Tetragonal PdCuSbO from first principles

PdCuSbO was built from PdCuAsO (P4/nmm) by replacing As by Sb.

Our DFT code relaxed the cell in r2SCAN, with our DFT code's soft PAW datasets, plane waves to 500 eV, Gaussian smearing of 0.1 eV. A copy was also relaxed with the hybrid HSE06 (our DFT code), PBEsol (our DFT code) and the machine-learned potential MACE-MPA-0.

Computing times, on virtual CPUs of a shared AMD EPYC server
Method | k-points | One run
r2SCAN (our DFT code) | 10×10×5 | 70 s on 1 CPU
PBEsol (our DFT code) | 10×10×5 | 51 s on 1 CPU
MS-PBEl (VASP) | 10×10×5 | not given
r2SCAN+SOC (our DFT code) | 10×10×5 | 84 s on 2 CPUs
HSE06 (our DFT code) | 8×8×4 | 67 s on 6 CPUs
MACE-MPA-0 | n/a | under 1 s on 1 CPU
PBEsol+DMFT (w2dynamics) | 10×10×4 | not given
One run is the wall time to compute the 8-atom cell from scratch, at fixed geometry with those k-points, plus any analysis of its bands, orbitals and charges, which differs between methods. DMFT's k-points and times are for primitive cells, which can have fewer atoms, and one run covers its bands and all the iterations of its loop.

HSE06 tends to make a metal's bands too wide and its moments too large, so a GGA is often nearer to measurement. The density of states is a broadened average over interpolated bands, and can be 20% or more from the value at the Fermi level itself.

{"space_group": "P4/nmm (No. 129, origin choice 1)", "abc_angstrom": [3.928, 3.928, 9.426], "angles": [90, 90, 90], "sites": [["O", "2b", 0, 0, 0.5], ["Cu", "2c", 0.5, 0, 0.4765], ["Sb", "2c", 0.5, 0, 0.1884], ["Pd", "2a", 0, 0, 0]]}

Formation energy (eV/atom): r2SCAN gives −0.355, HSE06 gives −0.240, PBEsol gives −0.308, MACE-MPA-0 gives −0.396
Volume per atom (Å³): r2SCAN gives 18.18, HSE06 gives 18.26, PBEsol gives 17.86, MACE-MPA-0 gives 19.38
Bulk modulus (GPa): HSE06 gives 55, PBEsol gives 89, MACE-MPA-0 gives 60
Density of states at E_F (states/eV per atom): r2SCAN gives 0.52, HSE06 gives 0.30, PBEsol gives 0.57
Shear modulus (GPa): HSE06 gives 7, PBEsol gives 11, MACE-MPA-0 gives 21
Highest phonon at Γ (cm⁻¹): r2SCAN gives 524, HSE06 gives 526, PBEsol gives 518, MACE-MPA-0 gives 521

It has no band gap in r2SCAN, and the states at the Fermi level are mainly Sb p and Cu d. It has none in HSE06 either. Dynamical mean-field theory (PBEsol+DMFT in w2dynamics; U = 9.4 eV and J = 0.98 eV on Cu d; U = 5.2 eV and J = 0.7 eV on Pd d; a static U of 8 eV on O p and 2 eV on Sb p) describes the paramagnet at 600 K. Such results depend on U and J, and some true Mott insulators stay metals. The paramagnet is a Fermi liquid. It has a mass enhancement of 1.6 and no large unscreened d moment.

At 0 K, r2SCAN finds no imaginary vibration at the zone centre.